Relaxed structures: SiO2

Films of SiO2 with (001) faces were cut to different thicknesses. Each has the bulk's composition, and bare surfaces. The in-plane lattice was held at the bulk's, and all atoms relaxed.

The (001) surface of SiO2 (P41212), 5.3 Å film, relaxed in PBE (VASP):
9
Lattice="5.0916 0 0 0 5.0916 0 0 0 17.6456" pbc="T T F"
O 3.93 4.388 6.653
Si 4.169 0.617 7.385
O 0.518 1.317 7.624
O 3.096 1.472 8.229
Si 1.592 1.592 8.823
O 1.472 3.096 9.417
O 1.317 0.518 10.022
Si 0.617 4.169 10.261
O 4.388 3.93 10.992

The (001) surface of SiO2 (P41212), 8.9 Å film, relaxed in PBE (VASP):
15
Lattice="5.0916 0 0 0 5.0916 0 0 0 21.2009" pbc="T T F"
O 3.699 4.402 6.537
Si 4.008 0.571 7.34
O 0.376 1.214 7.61
O 2.962 1.407 8.254
Si 1.435 1.533 8.806
O 1.257 3.042 9.37
O 1.191 0.5 10.044
Si 1.019 4.073 10.6
O 4.592 3.9 11.157
O 2.049 3.834 11.831
Si 3.558 3.657 12.395
O 3.685 2.129 12.947
O 3.877 4.716 13.591
Si 4.521 1.084 13.861
O 0.69 1.393 14.664
